Computed properties of NbZrW2C4 (P2/m)

NbZrW2C4 was built from HfZrW2C4 (P2/m; itself made from HfWC2 by substitution) by replacing Hf by Nb.

How was it computed?
The geometry is from r2SCAN (our DFT code, 500 eV cutoff) under symmetry constraints. Values from PBEsol (our DFT code) and the machine-learned potential PET-OMAD-S follow a separate relaxation.

Computing times, on virtual CPUs of a shared AMD EPYC server
Method | k-points | One run
r2SCAN (our DFT code) | 7×12×7 | 90 s on 1 CPU
PBEsol (our DFT code) | 7×12×7 | 90 s on 1 CPU
OFR2 (VASP) | 7×12×7 | not given
r2SCAN+SOC (our DFT code) | 7×12×7 | 2 min on 2 CPUs
HSE06 (our DFT code) | 6×10×6 | 70 s on 4 CPUs
HISS (our DFT code) | 6×10×6 | 87 s on 4 CPUs
PET-OMAD-S | n/a | under 1 s on 1 CPU
One run is the wall time to compute the 8-atom cell from scratch, at fixed geometry with those k-points, plus any analysis of its bands, orbitals and charges, which differs between methods.

A machine-learned potential finds that this structure, once disturbed, distorts and gains at least 13 meV per atom. The formation energy's elemental references include diamond-cubic C. The density of states is a broadened average over interpolated bands, and can be 20% or more from the value at the Fermi level itself.

Where are the atoms?
The crystal is monoclinic (P2/m). Its primitive cell in JSON:
{"lattice_angstrom": [[5.4747, 0.0, 0.0036], [0.0, 3.1596, 0.0], [-1.8214, 0.0, 5.1436]], "species": ["C", "C", "C", "C", "Zr", "Nb", "W", "W"], "fractional": [[0.2507, 0.0, 0.7389], [0.7493, 0.0, 0.2611], [0.741, 0.5, 0.7361], [0.259, 0.5, 0.2639], [0.0, 0.0, 0.0], [0.5, 0.5, 0.0], [0.5, 0.0, 0.5], [0.0, 0.5, 0.5]]}

What is known of its stability?
At 0 K, PBEsol finds it unstable, with imaginary vibration at the zone centre (down to 77i cm⁻¹).

What does the calculation predict?
Formation energy (eV/atom): r2SCAN gives −0.390, PBEsol gives −0.370, PET-OMAD-S gives −0.365
Volume per atom (Å³): r2SCAN gives 11.12, PBEsol gives 10.92, PET-OMAD-S gives 10.94
Bulk modulus (GPa): r2SCAN gives 325, PBEsol gives 333, PET-OMAD-S gives 293
Density of states at E_F (states/eV per atom): r2SCAN gives 0.34, PBEsol gives 0.35

It has no band gap in r2SCAN, and the states at the Fermi level are mainly W d and Nb d. It has none in HSE06 or HISS either.